Relaxed structures: Ti2Pt2SSe7

Shear strain was applied to Ti2Pt2SSe7 between [1-100] and [11-20]. The strain is the decrease of the right angle between them, in hundredths of a radian. Only the atoms relaxed in the strained cells.

Ti2Pt2SSe7 (P3m1), +1.8% shear strain between [1-100] and [11-20], relaxed in PBE+D3(BJ) (VASP):
12
Lattice="3.1521 1.8387 0 -3.1195 1.7822 0 0 0 21.5748" pbc="T T T"
Se 1.061 1.817 1.439
Se 0.033 3.607 3.995
Pt -1.029 1.801 5.356
Se 1.062 1.834 6.72
Se 0.033 3.616 9.294
Ti -1.029 1.803 10.792
Se 1.061 1.829 12.29
Se 0.032 3.61 14.866
Pt -1.029 1.805 16.225
Se 1.062 1.838 17.59
S 0.033 3.607 20.194
Ti -1.029 1.799 21.476

Ti2Pt2SSe7 (P3m1), +3.6% shear strain between [1-100] and [11-20], relaxed in PBE+D3(BJ) (VASP):
12
Lattice="3.1684 1.8669 0 -3.1032 1.754 0 0 0 21.5748" pbc="T T T"
Se 1.078 1.825 1.44
Se 0.065 3.593 3.994
Pt -1.012 1.792 5.355
Se 1.078 1.858 6.719
Se 0.065 3.61 9.294
Ti -1.012 1.795 10.792
Se 1.077 1.847 12.29
Se 0.064 3.6 14.867
Pt -1.013 1.799 16.226
Se 1.078 1.866 17.591
S 0.066 3.596 20.194
Ti -1.013 1.786 21.476

Ti2Pt2SSe7 (P3m1), +5.4% shear strain between [1-100] and [11-20], relaxed in PBE+D3(BJ) (VASP):
12
Lattice="3.1847 1.8951 0 -3.0869 1.7258 0 0 0 21.5748" pbc="T T T"
Se 1.093 1.828 1.441
Se 0.097 3.578 3.992
Pt -0.996 1.781 5.353
Se 1.095 1.88 6.718
Se 0.098 3.607 9.293
Ti -0.996 1.789 10.792
Se 1.094 1.866 12.29
Se 0.097 3.593 14.867
Pt -0.997 1.797 16.226
Se 1.094 1.896 17.592
S 0.098 3.579 20.196
Ti -0.996 1.772 21.476
